Relaxed structures: InGaSbAs

The amount of Se in InGaSbAs was varied, by putting it in place of one Sb atom in cells of 36 and 16 atoms. In each cell the atoms and the lattice relaxed.

Se substituting for Sb in InGaSbAs (P3m1), 11.1% Se, relaxed in LDA (VASP):
{"group": "R3m", "cell": {"a": 12.76, "c": 21.14}, "sites": [["As", "9b", 0.2198, 0.1099, 0.1831], ["As", "9b", 0.2216, 0.1108, 0.5193], ["As", "9b", 0.2217, 0.4434, 0.5207], ["Ga", "3a", 0, 0, 0.2164], ["Ga", "3a", 0, 0, 0.5513], ["Ga", "3a", 0, 0, 0.8833], ["Ga", "18c", 0.0008, 0.3322, 0.2164], ["In", "9b", 0.2198, 0.1099, 0.0593], ["In", "9b", 0.2201, 0.11, 0.3964], ["In", "9b", 0.2214, 0.1107, 0.73], ["Sb", "3a", 0, 0, 0.3404], ["Sb", "3a", 0, 0, 0.6754], ["Sb", "18c", 0.0023, 0.3345, 0.0076], ["Se", "3a", 0, 0, 0.0071]]}

Se substituting for Sb in InGaSbAs (P3m1), 25% Se, relaxed in LDA (VASP):
16
Lattice="-4.2437 0.0004 -7.0025 4.2437 0.0004 -7.0025 4.2437 -7.3592 0.0004" pbc="T T T"
Se 4.244 -4.924 -11.473
Sb 2.029 -1.244 -11.533
In 2.106 -6.136 -10.371
In 0 -2.484 -10.215
As 4.244 -2.472 -7.87
As 2.134 -6.124 -7.752
As 6.354 -6.124 -7.752
As 0 -2.444 -7.629
Ga 4.244 -4.884 -7.157
Ga -2.16 -1.226 -7.167
Ga 2.16 -1.226 -7.167
Ga 0 -4.909 -7.102
Sb 4.244 -4.855 -4.529
Sb 2.214 -1.244 -4.531
In 0 -2.435 -3.48
In 2.138 -6.136 -3.368
